Computed properties of Cs2K3ClI4 (Immm)

This crystal was built from Rb5ClI4 (Immm) by replacing Rb by Cs, then replacing 60% of the Cs by K in an ordered pattern.

HSE06: hybrid DFT (our DFT code), gave the structure
r2SCAN: meta-GGA DFT (our DFT code), relaxed for itself
DD-RSH-CAM+SOC: dielectric-dependent hybrid DFT (our DFT code), at the HSE06 geometry
MACE-MPA-0: machine-learned potential, relaxed for itself

Computing times, on virtual CPUs of a shared Intel Xeon server
Method | k-points | One run
HSE06 (our DFT code) | 3×3×3 | 91 s on 2 CPUs
r2SCAN (our DFT code) | 5×5×5 | 2.8 min on 1 CPU
SCAN+rVV10 (VASP) | 5×5×5 | not given
revTPSS (VASP) | 5×5×5 | not given
DD-RSH-CAM+SOC (our DFT code) | 3×3×3 | 6.8 min on 8 CPUs
MACE-MPA-0 | n/a | under 1 s on 1 CPU
One run is the wall time to compute the 10-atom cell from scratch, at fixed geometry with those k-points, plus any analysis of its bands, orbitals and charges, which differs between methods. One run of DD-RSH-CAM+SOC (our DFT code) leaves out the run for its permittivity. Semilocal runs correct the energies, forces and stresses of HSE06 (our DFT code) for a coarse k-mesh, and a single run's time leaves them out.

The formation energy's elemental references include the I2 molecule. DD-RSH-CAM is a range-separated dielectric-dependent hybrid on PBE, with full exact exchange at short range and a share 1/ε∞ at long range. Its range is here the published mean, and isn't fitted. By the cell's electronic permittivity in r2SCAN, 1/ε∞ is 38.8%. The HSE06 k-mesh is coarse, which can put its gap about 0.05 eV off.

Property | Method and value
Band gap (eV) | HSE06 gives 4.77, r2SCAN gives 4.39, DD-RSH-CAM+SOC gives 6.27
Formation energy (eV/atom) | HSE06 gives −1.768, r2SCAN gives −1.902, MACE-MPA-0 gives −1.708
Volume per atom (Å³) | HSE06 gives 48.74, r2SCAN gives 47.93, MACE-MPA-0 gives 48.69
Bulk modulus (GPa) | MACE-MPA-0 gives 10
Harmonic-mean electron mass (m_e) | r2SCAN gives 0.371
Harmonic-mean hole mass (m_e) | r2SCAN gives 1.85
Shear modulus (GPa) | MACE-MPA-0 gives 5

In HSE06 the gap is direct.

At 0 K, HSE06 finds it unstable, with imaginary vibration at the zone centre (down to 66i cm⁻¹).

The crystal is orthorhombic (Immm). Its primitive cell in extended XYZ format, in Å:
10
Lattice="-5.0879 0 0 0 7.4635 0 2.5439 -3.7317 -12.8355" pbc="T T T"
Cl 0 3.732 0
K 0 0 0
K -2.544 3.732 -7.7
K 0 0 -5.136
Cs -2.544 3.732 -2.365
Cs 0 0 -10.471
I 0 3.732 -10.339
I -2.544 0 -2.496
I 0 3.732 -5.274
I -2.544 0 -7.562

Cs has 2 Cl at 3.47 and 4 I at 3.73 to 3.86 Å.